Mg4CdSnS6 (P2/m)

This crystal was derived from Mg4CdZnS6 (P2/m; itself made from Mg2ZnO3 by substitution) by replacing Zn by Sn.

How was it computed?
HSE06: hybrid DFT (our DFT code), gave the structure
r2SCAN: meta-GGA DFT (our DFT code), relaxed for itself
MACE-MPA-0: machine-learned potential, relaxed for itself

Computing times, on virtual CPUs of a shared AMD EPYC server
Method | k-points | One run
HSE06 (our DFT code) | 4×7×3 | 85 s on 2 CPUs
HSE06 (VASP) | 3×4×2 | not given
r2SCAN (our DFT code) | 4×7×3 | 60 s on 1 CPU
SCAN (VASP) | 4×7×3 | not given
TASK (VASP) | 4×7×3 | not given
SCAN0 (VASP) | 2×4×2 | not given
MACE-MPA-0 | n/a | under 1 s on 1 CPU
One run is the wall time to compute the 12-atom cell from scratch, at fixed geometry with those k-points, plus any analysis of its bands, orbitals and charges, which differs between methods. Semilocal runs correct the energies, forces and stresses of HSE06 (VASP) for a coarse k-mesh, and a single run's time leaves them out.

The formation energy's elemental references include the S8 molecule.

Where are the atoms?
The crystal is monoclinic (P2/m). Its primitive cell in POSCAR format:
Mg4CdSnS6
1.0
6.5257 0 0.0064
0 3.7721 0
0.009 0 9.3616
Mg S Sn Cd
4 6 1 1
Direct
0.1674 0.5 0.6598
0.3336 0 0.3435
0.6664 0 0.6565
0.8326 0.5 0.3402
0.1749 0.5 0.1897
0.3428 0 0.8169
0 0 0.5
0.6572 0 0.1831
0.8251 0.5 0.8103
0.5 0.5 0.5
0 0 0
0.5 0.5 0

What is known of its stability?
At 0 K, PBEsol in our DFT code finds no imaginary vibration at the zone centre.

What does the calculation predict?
Band gap (eV): HSE06 gives 1.22, r2SCAN gives 0.88
Formation energy (eV/atom): HSE06 gives −1.186, r2SCAN gives −1.279, MACE-MPA-0 gives −1.062
Volume per atom (Å³): HSE06 gives 19.20, r2SCAN gives 19.28, MACE-MPA-0 gives 19.57
Bulk modulus (GPa): MACE-MPA-0 gives 67

In HSE06 the gap is indirect. SCAN0 typically makes a semiconductor's gap 0.7 eV too wide. The hybrid SCAN0 in the program VASP disagrees on the band gap, giving 2.12 eV. PBEsol in our DFT code disagrees on the band gap, giving 0.43 eV.